ZrW3Te8 (Pm)

This crystal was modelled from ZrMo3Te8 (Pm; itself made from MoTe2 by substitution) by replacing Mo by W.

The geometry is from rVV10 (420 eV cutoff) under symmetry constraints. Single-point runs followed with r2SCAN+SOC.

Computing times, on virtual CPUs of a shared Intel Xeon (Granite Rapids) server
Method | k-points | One run
rVV10 | 5×9×2 | 4.4 min on 1 CPU
r2SCAN+SOC | 5×9×2 | 9.3 min on 6 CPUs
One run is the wall time to compute the 12-atom cell from scratch, at fixed geometry with those k-points, plus any analysis of its bands, orbitals and charges, which differs between methods.

A machine-learned potential finds that this structure, once disturbed, distorts and gains at least 22 meV per atom. The density of states is a broadened average over interpolated bands, and can be 20% or more from the value at the Fermi level itself. The geometry comes from the rVV10 functional, which tends to make lattice constants too large, by up to about 3%.

Property | rVV10 | r2SCAN+SOC
Formation energy (eV/atom) | −0.130 | n/a
Volume per atom (Å³) | 27.37 | n/a
Density of states within 0.4 eV of E_F (states/eV per atom) | 0.48 | 0.43

It has no band gap in rVV10, and the states at the Fermi level are mainly Te p and W d.

The crystal is monoclinic (Pm). Its primitive cell in fractional coordinates:
a, b, c = 6.593, 3.599, 13.864 Å; α, β, γ = 90°, 93.44°, 90°
Zr 0.7008 0.5 0.4947
W 0.1665 0.5 0.0086
W 0.813 0 0.9933
W 0.3222 0 0.503
Te 0.578 0.5 0.1028
Te 0.4018 0 0.8979
Te 0.0883 0 0.1518
Te 0.8927 0.5 0.85
Te 0.558 0 0.3423
Te 0.4326 0.5 0.6507
Te 0.0813 0.5 0.3902
Te 0.9648 0 0.6146